Relaxed structures: CaPd2As2

The outermost plane of As on both faces of a (100) film of CaPd2As2 was replaced by Si, P or Sb. The film has 20 atoms in its cell. They relaxed, at the in-plane lattice that an earlier step gave it.

A (100) film of CaPd2As2, about 9 Å thick (on the ordered crystal's own axes), with Sb for the outermost As, relaxed in PBEsol (VASP):
20
Lattice="10.1516 0 0 0 4.2854 0 0 0 19.9223" pbc="T T F"
Sb 1.464 2.143 6.129
Sb 8.688 2.143 6.129
Pd 2.588 0 6.964
Pd 7.564 0 6.964
Ca 5.076 2.143 6.998
Ca 0 0 8.74
Pd 2.535 2.143 8.734
Pd 7.616 2.143 8.734
As 3.83 0 9.052
As 6.322 0 9.052
As 1.246 2.143 10.87
As 8.905 2.143 10.87
Pd 2.54 0 11.188
Pd 7.611 0 11.188
Ca 5.076 2.143 11.183
Ca 0 0 12.924
Pd 2.488 2.143 12.959
Pd 7.663 2.143 12.959
Sb 3.612 0 13.794
Sb 6.539 0 13.794
